Relaxed structures: FeP2

One point defect at a time was put into FeP2: Fe vacancy; P-on-Fe antisite; P vacancy. The perfect cell has 24 atoms. Its lattice was held, and the atoms relaxed.

FeP2 (Pnnm), relaxed in r2SCAN (VASP):
{"group": "Pnnm", "cell": {"a": 4.925, "b": 5.63, "c": 2.716}, "sites": [["Fe", "2a", 0, 0, 0], ["P", "4g", 0.1709, 0.3695, 0]]}

A neutral Fe vacancy in FeP2 (Pnnm), 24-atom cell, relaxed in r2SCAN (VASP):
{"group": "C2/m", "cell": {"a": 9.849, "b": 10.864, "c": 7.48, "beta": 131.18}, "sites": [["Fe", "2b", 0, 0.5, 0], ["Fe", "4g", 0, 0.2524, 0], ["Fe", "4h", 0, 0.1251, 0.5], ["Fe", "4h", 0, 0.3773, 0.5], ["P", "4i", 0.0914, 0.5, 0.3623], ["P", "4i", 0.1105, 0, 0.395], ["P", "8j", 0.0981, 0.2512, 0.3657], ["P", "8j", 0.2212, 0.1118, 0.1262], ["P", "8j", 0.2289, 0.3749, 0.1269]]}

A neutral Fe vacancy in FeP2 (Pnnm), 24-atom cell, relaxed in PBE (VASP):
{"group": "C2/m", "cell": {"a": 9.92, "b": 10.88, "c": 7.513, "beta": 131.31}, "sites": [["Fe", "2b", 0, 0.5, 0], ["Fe", "4g", 0, 0.2526, 0], ["Fe", "4h", 0, 0.125, 0.5], ["Fe", "4h", 0, 0.3773, 0.5], ["P", "4i", 0.0909, 0.5, 0.3607], ["P", "4i", 0.109, 0, 0.3906], ["P", "8j", 0.0976, 0.2511, 0.3646], ["P", "8j", 0.2219, 0.1127, 0.1278], ["P", "8j", 0.23, 0.3747, 0.1285]]}

A neutral P-on-Fe antisite in FeP2 (Pnnm), 24-atom cell, spin-polarized, relaxed in r2SCAN (VASP):
{"group": "C2/m", "cell": {"a": 9.849, "b": 10.864, "c": 7.48, "beta": 131.18}, "sites": [["Fe", "2b", 0, 0.5, 0], ["Fe", "4g", 0, 0.2559, 0], ["Fe", "4h", 0, 0.1302, 0.5], ["Fe", "4h", 0, 0.3756, 0.5], ["P", "2a", 0, 0, 0], ["P", "4i", 0.0973, 0.5, 0.3684], ["P", "4i", 0.1085, 0, 0.3929], ["P", "8j", 0.0995, 0.2509, 0.3678], ["P", "8j", 0.2305, 0.3752, 0.1299], ["P", "8j", 0.2335, 0.1345, 0.1324]]}

A neutral P-on-Fe antisite in FeP2 (Pnnm), 24-atom cell, spin-polarized, relaxed in PBE (VASP):
{"group": "C2/m", "cell": {"a": 9.92, "b": 10.88, "c": 7.513, "beta": 131.31}, "sites": [["Fe", "2b", 0, 0.5, 0], ["Fe", "4g", 0, 0.2549, 0], ["Fe", "4h", 0, 0.1296, 0.5], ["Fe", "4h", 0, 0.3749, 0.5], ["P", "2a", 0, 0, 0], ["P", "4i", 0.096, 0.5, 0.366], ["P", "4i", 0.1092, 0, 0.3931], ["P", "8j", 0.0989, 0.2506, 0.3662], ["P", "8j", 0.2312, 0.375, 0.1316], ["P", "8j", 0.2353, 0.135, 0.1341]]}

A neutral P vacancy in FeP2 (Pnnm), 24-atom cell, spin-polarized, relaxed in r2SCAN (VASP):
23
Lattice="-4.9245 0 -5.432 4.9245 0 -5.432 4.9245 -5.6296 0" pbc="T T T"
P 3.299 -4.916 -9.504
Fe 2.483 -2.827 -9.535
P 1.612 -0.732 -9.496
P 4.116 -2.096 -8.163
Fe 0 -0.007 -8.157
P 0.858 -3.547 -8.047
Fe 2.547 -2.786 -6.894
P 3.302 -4.863 -6.804
P 1.629 -0.76 -6.82
P 5.773 -3.548 -5.432
P 4.061 -2.115 -5.432
P -1.09 -1.878 -5.432
Fe 4.893 -0.089 -5.432
Fe 0.002 -0.038 -5.432
P 3.302 -4.863 -4.06
Fe 2.547 -2.786 -3.97
P 1.629 -0.76 -4.045
P 0.858 -3.547 -2.817
P 4.116 -2.096 -2.701
Fe 0 -0.007 -2.707
P 3.299 -4.916 -1.36
P 1.612 -0.732 -1.368
Fe 2.483 -2.827 -1.329

A neutral P vacancy in FeP2 (Pnnm), 24-atom cell, spin-polarized, relaxed in PBE (VASP):
23
Lattice="-4.96 0 -5.4399 4.96 0 -5.4399 4.96 -5.6431 0" pbc="T T T"
P 3.318 -4.924 -9.519
Fe 2.5 -2.835 -9.546
P 1.63 -0.746 -9.51
P 4.141 -2.093 -8.172
Fe 0.002 -0.005 -8.178
P 0.864 -3.561 -8.053
Fe 2.562 -2.794 -6.89
P 3.326 -4.867 -6.809
P 1.639 -0.774 -6.82
P 5.817 -3.563 -5.44
P 4.094 -2.116 -5.44
P -1.09 -1.872 -5.44
Fe 4.933 -0.09 -5.44
Fe 0 -0.026 -5.44
P 3.326 -4.867 -4.071
P 1.639 -0.774 -4.059
Fe 2.562 -2.794 -3.99
P 0.864 -3.561 -2.826
P 4.141 -2.093 -2.708
Fe 0.002 -0.005 -2.702
P 3.318 -4.924 -1.361
P 1.63 -0.746 -1.37
Fe 2.5 -2.835 -1.334
